Orthorhombic Hf2RuTiO8 from first principles

Hf2RuTiO8 was derived from Hf2ZrTiO8 (C222; itself made from TiO2 by substitution) by replacing Zr by Ru.

How was it computed?
We optimised the atoms and lattice with plane-wave PBEsol, keeping the symmetry. For comparison we relaxed it with the machine-learned potential MACE-MPA-0.

Computing times, on virtual CPUs of a shared Intel Xeon (Granite Rapids) server
Method | k-points | One run
PBEsol | 6×6×5 | 1.7 min on 4 CPUs
r2SCAN | 6×6×5 | 4.7 min on 2 CPUs
HSE06 | 3×3×3 | 8.3 min on 2 CPUs
MACE-MPA-0 | n/a | under 1 s on 1 CPU
One run is the wall time to compute the 12-atom cell from scratch, at fixed geometry with those k-points, plus any analysis of its bands, orbitals and charges, which differs between methods.

PBEsol often misses the gap of magnetic compounds like this one. The density of states is a broadened average over interpolated bands, and can be 20% or more from the value at the Fermi level itself. Bulk Hf2RuTiO8 was computed with parallel spins. At its relaxed geometry under PBEsol, the lower of two antiparallel starts ends about 15 meV per magnetic atom higher, and no other order was tried.

Where are the atoms?
The crystal is orthorhombic (C222). Its primitive cell in extended XYZ format, in Å:
12
Lattice="2.767 -4.9805 0 2.767 4.9805 0 0 0 5.5371" pbc="T T T"
O 4.141 0.343 4.143
O 2.767 2.993 0
O 1.393 -0.343 4.143
O 2.767 -2.993 0
O 1.393 0.343 1.394
O 2.767 -1.959 2.769
O 4.141 -0.343 1.394
O 2.767 1.959 2.769
Ti 2.767 0 2.769
Ru 0 0 0
Hf 1.383 -2.49 4.144
Hf 1.383 2.49 1.393

What does the calculation predict?
Property | PBEsol | MACE-MPA-0
Formation energy (eV/atom) | −2.684 | n/a
Spin moment per atom (μB) | 0.17 | n/a
Volume per atom (Å³) | 12.72 | 13.22
Bulk modulus (GPa) | n/a | 154
Density of states within 0.4 eV of E_F (states/eV per atom) | 0.29 | n/a

It has no band gap in PBEsol, and the states at the Fermi level are mainly Ru d and O p.

What is known of its stability?
At 0 K, MACE-MPA-0 finds no imaginary vibration at the zone centre.